Relaxed structures: TaNbPd6

In TaNbPd6, every Nb atom was replaced by Mn, Co or Zn. Each began in the structure of TaNbPd6, and the atoms and the lattice relaxed within its symmetry.

TaNbPd6 (P-6m2), relaxed in r2SCAN+rVV10:
{"group": "P-6m2", "cell": {"a": 5.488, "c": 4.629}, "sites": [["Nb", "1d", "1/3", "2/3", 0.5], ["Pd", "3j", 0.0025, 0.5012, 0], ["Pd", "3k", 0.3307, 0.1653, 0.5], ["Ta", "1a", 0, 0, 0]]}

TaMnPd6 (P-6m2), spin-polarized, relaxed in PBEsol:
{"group": "P-6m2", "cell": {"a": 5.519, "c": 4.442}, "sites": [["Mn", "1d", "1/3", "2/3", 0.5], ["Pd", "3j", 0.0018, 0.5009, 0], ["Pd", "3k", 0.3326, 0.1663, 0.5], ["Ta", "1a", 0, 0, 0]]}

TaCoPd6 (P-6m2), spin-polarized, relaxed in PBEsol:
{"group": "P-6m2", "cell": {"a": 5.489, "c": 4.415}, "sites": [["Co", "1d", "1/3", "2/3", 0.5], ["Pd", "3j", 0.0073, 0.5036, 0], ["Pd", "3k", 0.332, 0.166, 0.5], ["Ta", "1a", 0, 0, 0]]}

TaZnPd6 (P-6m2), relaxed in PBEsol:
{"group": "P-6m2", "cell": {"a": 5.535, "c": 4.407}, "sites": [["Pd", "3j", 0.0034, 0.5017, 0], ["Pd", "3k", 0.3318, 0.1659, 0.5], ["Ta", "1a", 0, 0, 0], ["Zn", "1d", "1/3", "2/3", 0.5]]}

TaZnPd6 (P-6m2), relaxed in r2SCAN+rVV10:
{"group": "P-6m2", "cell": {"a": 5.549, "c": 4.414}, "sites": [["Pd", "3j", 0.0041, 0.502, 0], ["Pd", "3k", 0.3313, 0.1657, 0.5], ["Ta", "1a", 0, 0, 0], ["Zn", "1d", "1/3", "2/3", 0.5]]}

TaCoPd6 (P-6m2), held on the lattice of TaNbPd6, spin-polarized, relaxed in r2SCAN:
{"group": "P-6m2", "cell": {"a": 5.507, "c": 4.648}, "sites": [["Co", "1d", "1/3", "2/3", 0.5], ["Pd", "3j", 0.0037, 0.5018, 0], ["Pd", "3k", 0.3317, 0.1659, 0.5], ["Ta", "1a", 0, 0, 0]]}

TaCoPd6 (P-6m2), held on the lattice of TaNbPd6, spin-polarized, relaxed in PBEsol:
{"group": "P-6m2", "cell": {"a": 5.478, "c": 4.61}, "sites": [["Co", "1d", "1/3", "2/3", 0.5], ["Pd", "3j", 0.0053, 0.5026, 0], ["Pd", "3k", 0.332, 0.166, 0.5], ["Ta", "1a", 0, 0, 0]]}
